Relaxed structures: La2Cu2O5

In La2Cu2O5, one Cu atom in 8 was replaced by Be or Hf. All runs used one cell of 36 atoms, in which the atoms and the lattice relaxed.

Be substituting for Cu in La2Cu2O5 (Pbam), 1 in 8, relaxed in r2SCAN:
36
Lattice="-5.3737 0.0461 3.9252 5.3737 -0.0461 3.9252 -0.0893 10.4463 0" pbc="T T T"
O 0.044 0.061 1.963
Cu -1.544 1.124 1.963
O 2.178 2.418 1.963
O -0.252 3.335 1.963
Be 1.31 3.789 1.963
O 2.425 5.103 1.963
Cu -1.227 6.39 1.963
O 0.316 7.474 1.963
O -2.363 8.263 1.963
Cu 1.504 9.334 1.963
O -4.274 4.141 3.837
O -1.545 1.137 3.903
O 3.828 1.091 3.948
La -4.296 1.462 3.885
La -1.586 3.826 3.874
O -1.225 6.307 3.924
O 4.148 6.261 3.926
La -3.882 6.612 3.945
La 1.491 6.566 3.905
La -1.163 9.018 3.939
La 4.21 8.972 3.911
O -3.906 9.398 3.908
O 1.467 9.352 3.943
La 1.078 1.416 3.965
La 3.787 3.78 3.976
O 1.1 4.094 4.014
Cu -1.611 1.202 5.888
O 2.362 2.24 5.888
O -0.4 2.898 5.888
Cu 1.085 4.069 5.888
O 2.627 5.21 5.888
Cu -1.269 6.302 5.888
O 0.305 7.379 5.888
O -2.354 8.229 5.888
Cu 1.475 9.299 5.888
O -0.077 10.439 5.888

Be substituting for Cu in La2Cu2O5 (Pbam), 1 in 8, relaxed in PBEsol:
36
Lattice="-5.3299 0.0416 3.8889 5.3299 -0.0416 3.8889 -0.0804 10.3655 0" pbc="T T T"
O 0.035 0.054 1.944
Cu -1.557 1.107 1.944
O 2.162 2.394 1.944
O -0.271 3.244 1.944
Be 1.281 3.766 1.944
O 2.442 5.073 1.944
Cu -1.188 6.334 1.944
O 0.335 7.437 1.944
O -2.334 8.169 1.944
Cu 1.521 9.277 1.944
La -1.584 3.792 3.843
O -4.244 4.119 3.836
O -1.548 1.121 3.868
O 3.782 1.079 3.91
La 1.05 1.416 3.925
La -4.28 1.457 3.853
La 3.746 3.75 3.934
O 1.086 4.077 3.941
O 4.139 6.216 3.89
O -1.191 6.258 3.888
La 1.505 6.525 3.871
La -3.825 6.567 3.906
La -1.132 8.947 3.9
La 4.198 8.906 3.878
O -3.862 9.327 3.875
O 1.468 9.285 3.903
Cu -1.624 1.171 5.833
O 2.324 2.247 5.833
O -0.406 2.853 5.833
Cu 1.061 4.049 5.833
O 2.617 5.173 5.833
Cu -1.225 6.244 5.833
O 0.314 7.356 5.833
O -2.32 8.145 5.833
Cu 1.485 9.241 5.833
O -0.078 10.363 5.833

Hf substituting for Cu in La2Cu2O5 (Pbam), 1 in 8, relaxed in r2SCAN:
36
Lattice="-5.5665 0.0291 3.9834 5.5665 -0.0291 3.9834 -0.0558 10.4738 0" pbc="T T T"
O -0.029 0.013 1.992
Cu -1.672 1.108 1.992
O 2.163 2.381 1.992
O -0.59 3.225 1.992
Hf 1.162 4.205 1.992
O 0.74 6.247 1.992
Cu -1.196 6.388 1.992
O -2.307 8.338 1.992
Cu 1.533 9.395 1.992
La -3.818 6.808 3.845
La -4.438 1.362 3.876
La 3.916 3.78 3.93
O -4.414 4.197 3.949
La 4.347 9.118 3.916
O 1.457 9.348 3.943
O -1.662 1.129 3.995
O 3.904 1.1 3.972
La -1.65 3.809 4.037
O 1.153 4.168 4.018
O 4.309 6.429 4.011
O -1.258 6.458 3.956
O -4.11 9.377 4.023
La 1.129 1.332 4.091
La 1.748 6.779 4.122
La -1.22 9.147 4.051
O 0.011 0.012 5.975
Cu -1.699 1.204 5.975
O 2.278 2.168 5.975
O -0.458 2.95 5.975
Cu 1.125 4.117 5.975
O -2.476 5.042 5.975
O 2.665 5.349 5.975
Cu -1.132 6.408 5.975
O 0.409 7.507 5.975
O -2.463 8.297 5.975
Cu 1.592 9.357 5.975

Hf substituting for Cu in La2Cu2O5 (Pbam), 1 in 8, relaxed in PBEsol:
36
Lattice="-5.5187 0.0217 3.9509 5.5187 -0.0217 3.9509 -0.0419 10.3764 0" pbc="T T T"
O -0.03 0.005 1.975
Cu -1.685 1.072 1.975
O 2.146 2.371 1.975
O -0.586 3.153 1.975
Hf 1.134 4.186 1.975
O 0.761 6.232 1.975
Cu -1.164 6.316 1.975
O -2.259 8.231 1.975
Cu 1.563 9.33 1.975
La -4.413 1.353 3.848
La -3.753 6.75 3.812
O 3.865 1.086 3.94
La 3.865 3.738 3.905
O -4.395 4.169 3.908
O -1.237 6.386 3.931
La 4.341 9.035 3.882
O 1.466 9.272 3.917
O -1.654 1.108 3.962
La -1.654 3.76 3.997
O 1.124 4.147 3.994
O 4.281 6.364 3.971
La -1.177 9.056 4.02
O -4.052 9.294 3.985
La 1.106 1.331 4.054
La 1.765 6.729 4.09
O 0.013 0.017 5.926
Cu -1.71 1.177 5.926
O 2.252 2.177 5.926
O -0.463 2.898 5.926
Cu 1.09 4.095 5.926
O -2.45 4.989 5.926
O 2.663 5.287 5.926
Cu -1.093 6.328 5.926
O 0.419 7.459 5.926
O -2.415 8.204 5.926
Cu 1.623 9.291 5.926
